Crystal record: CsBrI2 (R-3m)

This crystal was derived from RbBrCl2 (R-3m) by replacing Rb by Cs, then replacing Cl by I.

How was it computed?
Our DFT code relaxed the cell in r2SCAN, with our DFT code's soft PAW datasets, plane waves to 500 eV, Gaussian smearing of 0.02 eV. That geometry also served for G0W0@r2SCAN (VASP). A copy was also relaxed with PBEsol (our DFT code).

Computing times, on virtual CPUs of a shared AMD EPYC server
Method | k-points | One run
r2SCAN (our DFT code) | 6×6×6 | 32 s on 1 CPU
PBEsol (our DFT code) | 6×6×6 | 24 s on 1 CPU
OFR2 (VASP) | 6×6×6 | not given
TPSS (VASP) | 6×6×6 | not given
HSE06 (VASP) | 4×4×4 | not given
HISS (our DFT code) | 4×4×4 | 51 s on 1 CPU
G0W0@r2SCAN (VASP) | 4×4×4 | not given
evGW0@r2SCAN (VASP) | 4×4×4 | not given
RPA@r2SCAN (VASP) | n/a | not given
G0W0+BSE (VASP) | 6×6×6 | not given
One run is the wall time to compute the 4-atom cell from scratch, at fixed geometry with those k-points, plus any analysis of its bands, orbitals and charges, which differs between methods. The time of a method with +BSE in its name includes its semilocal bands and screening, but not the run whose gap it borrows. The RPA's time for a cell covers about twenty starts of its program, on the primitive cell and several k-meshes, which count as one run.

The G0W0@r2SCAN gap is rough, as its basis and k-mesh aren't fully converged. Spin-orbit coupling is left out of the properties listed below, though the crystal holds I. The formation energy's elemental references include the Br2 molecule and the I2 molecule.

What does the calculation predict?
Property | Method and value
Band gap (eV) | r2SCAN gives 1.85, G0W0@r2SCAN gives 3.58, PBEsol gives 1.62
Formation energy (eV/atom) | r2SCAN gives −1.086, PBEsol gives −1.017
Volume per atom (Å³) | r2SCAN gives 46.19, PBEsol gives 43.09
Mean static permittivity | r2SCAN gives 9.2
Bulk modulus (GPa) | PBEsol gives 9

In r2SCAN the gap is indirect; the valence edge is mainly I p; the conduction edge is mainly I p and Br p. The self-consistent evGW0@r2SCAN in the program VASP gives a band gap of 3.89 eV. TPSS in the program VASP disagrees on the volume per atom, giving 51.35 Å³. Excitons were added by the Bethe-Salpeter equation (G0W0+BSE, in VASP), on r2SCAN bands moved rigidly to the gap of G0W0@r2SCAN. In tests, such excitons' binding energies lay 10 to 90% above those of published calculations. The ions are held still. In a polar crystal their screening weakens the real binding, at times severalfold if it is well under 1 eV. Too narrow a borrowed gap puts the excitons too low by as much, and an index too high. In G0W0+BSE, the lowest direct exciton's binding energy is 1.55 eV and the lowest bright exciton's energy is 3.17 eV. The binding energy counts from the smallest direct gap, and that exciton is dark or weak. The cohesive energies that follow leave out zero-point motion and spin-orbit coupling. Auxiliary-field quantum Monte Carlo (AFQMC, in our DFT code with VASP) gives a cohesive energy of 2.13 ± 0.05 eV/atom at the r2SCAN geometry, while PBEsol gives 2.19, r2SCAN gives 2.04, Hartree-Fock gives 0.99 and the RPA on Hartree-Fock's orbitals gives 1.85.

What is known of its stability?
At 0 K, r2SCAN finds no imaginary vibration at the zone centre, though the machine-learned potential PET-MAD-S 1.6 finds almost no stiffness against one strain. The RPA's numerical error is about 5 meV per atom in a crystal with a clear gap and 15 in one without, or at times three times that, so it doesn't resolve smaller differences. In RPA@r2SCAN (VASP), at the r2SCAN geometry, this crystal's formation energy from the elements is −1.076 eV/atom.

Where are the atoms?
The crystal is trigonal (R-3m). Its primitive cell in extended XYZ format, in Å:
4
Lattice="3.4689 2.0028 4.4326 -3.4689 2.0028 4.4326 0 -4.0056 4.4326" pbc="T T T"
I 0 0 3.879
I 0 0 9.418
Br 0 0 6.649
Cs 0 0 0